Relaxed structures: MoNi2Cu

In MoNi2Cu, one Ni atom in 16 was replaced by Al, Co or Zn. All runs used one cell of 32 atoms, in which the atoms and the lattice relaxed.

MoNi2Cu (P4/mmm), relaxed in r2SCAN+rVV10:
{"group": "P4/mmm", "cell": {"a": 2.603, "c": 6.963}, "sites": [["Cu", "1b", 0, 0, 0.5], ["Mo", "1a", 0, 0, 0], ["Ni", "2h", 0.5, 0.5, 0.2631]]}

MoNi2Cu (P4/mmm), relaxed in HSE06:
{"group": "P4/mmm", "cell": {"a": 2.618, "c": 6.982}, "sites": [["Cu", "1b", 0, 0, 0.5], ["Mo", "1a", 0, 0, 0], ["Ni", "2h", 0.5, 0.5, 0.2581]]}

MoNi2Cu (P4/mmm), relaxed in HISS:
{"group": "P4/mmm", "cell": {"a": 2.611, "c": 6.943}, "sites": [["Cu", "1b", 0, 0, 0.5], ["Mo", "1a", 0, 0, 0], ["Ni", "2h", 0.5, 0.5, 0.2583]]}

Al substituting for Ni in MoNi2Cu (P4/mmm), 1 in 16, relaxed in r2SCAN:
{"group": "I4mm", "cell": {"a": 7.344, "c": 14.264}, "sites": [["Al", "2a", 0, 0, 0.1422], ["Cu", "8d", 0, 0.2493, 0.7496], ["Cu", "8d", 0, 0.2571, 0.2522], ["Mo", "8d", 0, 0.2489, 0.4998], ["Mo", "8d", 0, 0.2519, 0.9969], ["Ni", "2a", 0, 0, 0.367], ["Ni", "2a", 0, 0, 0.6311], ["Ni", "2a", 0, 0, 0.8669], ["Ni", "4b", 0, 0.5, 0.1297], ["Ni", "4b", 0, 0.5, 0.3698], ["Ni", "8c", 0.2485, 0.2485, 0.1316], ["Ni", "8c", 0.2499, 0.2499, 0.8683]]}

Al substituting for Ni in MoNi2Cu (P4/mmm), 1 in 16, relaxed in PBEsol:
{"group": "I4mm", "cell": {"a": 7.319, "c": 14.205}, "sites": [["Al", "2a", 0, 0, 0.142], ["Cu", "8d", 0, 0.2492, 0.7496], ["Cu", "8d", 0, 0.2571, 0.2522], ["Mo", "8d", 0, 0.249, 0.4997], ["Mo", "8d", 0, 0.2518, 0.9969], ["Ni", "2a", 0, 0, 0.3676], ["Ni", "2a", 0, 0, 0.6305], ["Ni", "2a", 0, 0, 0.8675], ["Ni", "4b", 0, 0.5, 0.1292], ["Ni", "4b", 0, 0.5, 0.3702], ["Ni", "8c", 0.2488, 0.2488, 0.1312], ["Ni", "8c", 0.2499, 0.2499, 0.8688]]}

Al substituting for Ni in MoNi2Cu (P4/mmm), 1 in 16, relaxed in r2SCAN+rVV10:
{"group": "I4mm", "cell": {"a": 7.324, "c": 14.198}, "sites": [["Al", "2a", 0, 0, 0.1425], ["Cu", "8d", 0, 0.2493, 0.7496], ["Cu", "8d", 0, 0.2572, 0.2522], ["Mo", "8d", 0, 0.249, 0.4997], ["Mo", "8d", 0, 0.2518, 0.997], ["Ni", "2a", 0, 0, 0.3667], ["Ni", "2a", 0, 0, 0.6313], ["Ni", "2a", 0, 0, 0.8667], ["Ni", "4b", 0, 0.5, 0.1299], ["Ni", "4b", 0, 0.5, 0.3696], ["Ni", "8c", 0.2487, 0.2487, 0.1319], ["Ni", "8c", 0.2499, 0.2499, 0.8681]]}

Al substituting for Ni in MoNi2Cu (P4/mmm), 1 in 16, relaxed in HSE06:
{"group": "I4mm", "cell": {"a": 7.317, "c": 14.418}, "sites": [["Al", "2a", 0, 0, 0.1404], ["Cu", "8d", 0, 0.249, 0.7494], ["Cu", "8d", 0, 0.2566, 0.2525], ["Mo", "8d", 0, 0.249, 0.4999], ["Mo", "8d", 0, 0.252, 0.9965], ["Ni", "2a", 0, 0, 0.3694], ["Ni", "2a", 0, 0, 0.6292], ["Ni", "2a", 0, 0, 0.8687], ["Ni", "4b", 0, 0.5, 0.1278], ["Ni", "4b", 0, 0.5, 0.3714], ["Ni", "8c", 0.2474, 0.2474, 0.1298], ["Ni", "8c", 0.2498, 0.2498, 0.3703]]}

Al substituting for Ni in MoNi2Cu (P4/mmm), 1 in 16, relaxed in HISS:
{"group": "I4mm", "cell": {"a": 7.288, "c": 14.381}, "sites": [["Al", "2a", 0, 0, 0.1405], ["Cu", "8d", 0, 0.249, 0.7493], ["Cu", "8d", 0, 0.2567, 0.2527], ["Mo", "8d", 0, 0.2489, 0.5001], ["Mo", "8d", 0, 0.252, 0.9963], ["Ni", "2a", 0, 0, 0.3694], ["Ni", "2a", 0, 0, 0.6292], ["Ni", "2a", 0, 0, 0.8684], ["Ni", "4b", 0, 0.5, 0.1277], ["Ni", "4b", 0, 0.5, 0.3714], ["Ni", "8c", 0.2467, 0.2467, 0.1298], ["Ni", "8c", 0.2497, 0.2497, 0.3704]]}

Co substituting for Ni in MoNi2Cu (P4/mmm), 1 in 16, relaxed in r2SCAN:
{"group": "I4mm", "cell": {"a": 7.415, "c": 13.862}, "sites": [["Co", "2a", 0, 0, 0.1268], ["Cu", "8d", 0, 0.2487, 0.2496], ["Cu", "8d", 0, 0.2502, 0.7503], ["Mo", "8d", 0, 0.2491, 0.0004], ["Mo", "8d", 0, 0.2495, 0.5003], ["Ni", "2a", 0, 0, 0.369], ["Ni", "2a", 0, 0, 0.6317], ["Ni", "2a", 0, 0, 0.8689], ["Ni", "4b", 0, 0.5, 0.1313], ["Ni", "4b", 0, 0.5, 0.3688], ["Ni", "8c", 0.2495, 0.2495, 0.3688], ["Ni", "8c", 0.2497, 0.2497, 0.6315]]}

Co substituting for Ni in MoNi2Cu (P4/mmm), 1 in 16, relaxed in PBEsol:
{"group": "I4mm", "cell": {"a": 7.379, "c": 13.85}, "sites": [["Co", "2a", 0, 0, 0.1267], ["Cu", "8d", 0, 0.2487, 0.2496], ["Cu", "8d", 0, 0.2502, 0.7503], ["Mo", "8d", 0, 0.2492, 0.0004], ["Mo", "8d", 0, 0.2496, 0.5002], ["Ni", "2a", 0, 0, 0.3694], ["Ni", "2a", 0, 0, 0.6312], ["Ni", "2a", 0, 0, 0.8694], ["Ni", "4b", 0, 0.5, 0.1309], ["Ni", "4b", 0, 0.5, 0.3692], ["Ni", "8c", 0.2495, 0.2495, 0.3692], ["Ni", "8c", 0.2497, 0.2497, 0.6311]]}

Co substituting for Ni in MoNi2Cu (P4/mmm), 1 in 16, relaxed in r2SCAN+rVV10:
{"group": "I4mm", "cell": {"a": 7.397, "c": 13.788}, "sites": [["Co", "2a", 0, 0, 0.1271], ["Cu", "8d", 0, 0.2487, 0.2496], ["Cu", "8d", 0, 0.2502, 0.7503], ["Mo", "8d", 0, 0.2491, 0.0004], ["Mo", "8d", 0, 0.2496, 0.5002], ["Ni", "2a", 0, 0, 0.3688], ["Ni", "2a", 0, 0, 0.6319], ["Ni", "2a", 0, 0, 0.8686], ["Ni", "4b", 0, 0.5, 0.1316], ["Ni", "4b", 0, 0.5, 0.3685], ["Ni", "8c", 0.2495, 0.2495, 0.3684], ["Ni", "8c", 0.2496, 0.2496, 0.6318]]}

Co substituting for Ni in MoNi2Cu (P4/mmm), 1 in 16, relaxed in HSE06:
{"group": "I4mm", "cell": {"a": 7.416, "c": 13.907}, "sites": [["Co", "2a", 0, 0, 0.1239], ["Cu", "8d", 0, 0.2485, 0.2496], ["Cu", "8d", 0, 0.2503, 0.7503], ["Mo", "8d", 0, 0.2482, 0.0006], ["Mo", "8d", 0, 0.2494, 0.5003], ["Ni", "2a", 0, 0, 0.3711], ["Ni", "2a", 0, 0, 0.6296], ["Ni", "2a", 0, 0, 0.8706], ["Ni", "4b", 0, 0.5, 0.1292], ["Ni", "4b", 0, 0.5, 0.371], ["Ni", "8c", 0.2493, 0.2493, 0.3709], ["Ni", "8c", 0.2499, 0.2499, 0.6294]]}

Co substituting for Ni in MoNi2Cu (P4/mmm), 1 in 16, relaxed in HISS:
{"group": "I4mm", "cell": {"a": 7.397, "c": 13.829}, "sites": [["Co", "2a", 0, 0, 0.1239], ["Cu", "8d", 0, 0.2484, 0.2498], ["Cu", "8d", 0, 0.2502, 0.7502], ["Mo", "8d", 0, 0.2485, 0.0005], ["Mo", "8d", 0, 0.2499, 0.5002], ["Ni", "2a", 0, 0, 0.3713], ["Ni", "2a", 0, 0, 0.6296], ["Ni", "2a", 0, 0, 0.8705], ["Ni", "4b", 0, 0.5, 0.1295], ["Ni", "4b", 0, 0.5, 0.3708], ["Ni", "8c", 0.2492, 0.2492, 0.3709], ["Ni", "8c", 0.2498, 0.2498, 0.1295]]}

Zn substituting for Ni in MoNi2Cu (P4/mmm), 1 in 16, relaxed in r2SCAN:
{"group": "I4mm", "cell": {"a": 7.354, "c": 14.199}, "sites": [["Cu", "8d", 0, 0.2495, 0.7497], ["Cu", "8d", 0, 0.2558, 0.2517], ["Mo", "8d", 0, 0.2494, 0.4997], ["Mo", "8d", 0, 0.2515, 0.9979], ["Ni", "2a", 0, 0, 0.3676], ["Ni", "2a", 0, 0, 0.6309], ["Ni", "2a", 0, 0, 0.8673], ["Ni", "4b", 0, 0.5, 0.13], ["Ni", "4b", 0, 0.5, 0.3695], ["Ni", "8c", 0.2497, 0.2497, 0.6313], ["Ni", "8c", 0.2498, 0.2498, 0.8684], ["Zn", "2a", 0, 0, 0.1407]]}

Zn substituting for Ni in MoNi2Cu (P4/mmm), 1 in 16, relaxed in PBEsol:
{"group": "I4mm", "cell": {"a": 7.327, "c": 14.143}, "sites": [["Cu", "8d", 0, 0.2495, 0.7497], ["Cu", "8d", 0, 0.2556, 0.2516], ["Mo", "8d", 0, 0.2495, 0.4996], ["Mo", "8d", 0, 0.2515, 0.9979], ["Ni", "2a", 0, 0, 0.3681], ["Ni", "2a", 0, 0, 0.6304], ["Ni", "2a", 0, 0, 0.8678], ["Ni", "4b", 0, 0.5, 0.1295], ["Ni", "4b", 0, 0.5, 0.3699], ["Ni", "8c", 0.2496, 0.2496, 0.6309], ["Ni", "8c", 0.2498, 0.2498, 0.8689], ["Zn", "2a", 0, 0, 0.14]]}

Zn substituting for Ni in MoNi2Cu (P4/mmm), 1 in 16, relaxed in r2SCAN+rVV10:
{"group": "I4mm", "cell": {"a": 7.333, "c": 14.135}, "sites": [["Cu", "8d", 0, 0.2496, 0.7497], ["Cu", "8d", 0, 0.2557, 0.2516], ["Mo", "8d", 0, 0.2494, 0.4997], ["Mo", "8d", 0, 0.2514, 0.9979], ["Ni", "2a", 0, 0, 0.3673], ["Ni", "2a", 0, 0, 0.6312], ["Ni", "2a", 0, 0, 0.867], ["Ni", "4b", 0, 0.5, 0.1302], ["Ni", "4b", 0, 0.5, 0.3692], ["Ni", "8c", 0.2497, 0.2497, 0.6316], ["Ni", "8c", 0.2498, 0.2498, 0.8681], ["Zn", "2a", 0, 0, 0.1408]]}

Zn substituting for Ni in MoNi2Cu (P4/mmm), 1 in 16, relaxed in HSE06:
{"group": "I4mm", "cell": {"a": 7.334, "c": 14.346}, "sites": [["Cu", "8d", 0, 0.2492, 0.7496], ["Cu", "8d", 0, 0.2563, 0.2521], ["Mo", "8d", 0, 0.2494, 0.4998], ["Mo", "8d", 0, 0.2518, 0.9973], ["Ni", "2a", 0, 0, 0.3697], ["Ni", "2a", 0, 0, 0.6289], ["Ni", "2a", 0, 0, 0.8691], ["Ni", "4b", 0, 0.5, 0.1279], ["Ni", "4b", 0, 0.5, 0.3714], ["Ni", "8c", 0.2499, 0.2499, 0.1293], ["Ni", "8c", 0.2499, 0.2499, 0.8705], ["Zn", "2a", 0, 0, 0.1396]]}

Zn substituting for Ni in MoNi2Cu (P4/mmm), 1 in 16, relaxed in HISS:
{"group": "I4mm", "cell": {"a": 7.31, "c": 14.29}, "sites": [["Cu", "8d", 0, 0.2492, 0.7495], ["Cu", "8d", 0, 0.2563, 0.2522], ["Mo", "8d", 0, 0.2494, 0.5], ["Mo", "8d", 0, 0.2518, 0.9971], ["Ni", "2a", 0, 0, 0.3698], ["Ni", "2a", 0, 0, 0.6289], ["Ni", "2a", 0, 0, 0.8689], ["Ni", "4b", 0, 0.5, 0.1278], ["Ni", "4b", 0, 0.5, 0.3714], ["Ni", "8c", 0.2493, 0.2493, 0.1293], ["Ni", "8c", 0.2499, 0.2499, 0.8705], ["Zn", "2a", 0, 0, 0.1398]]}
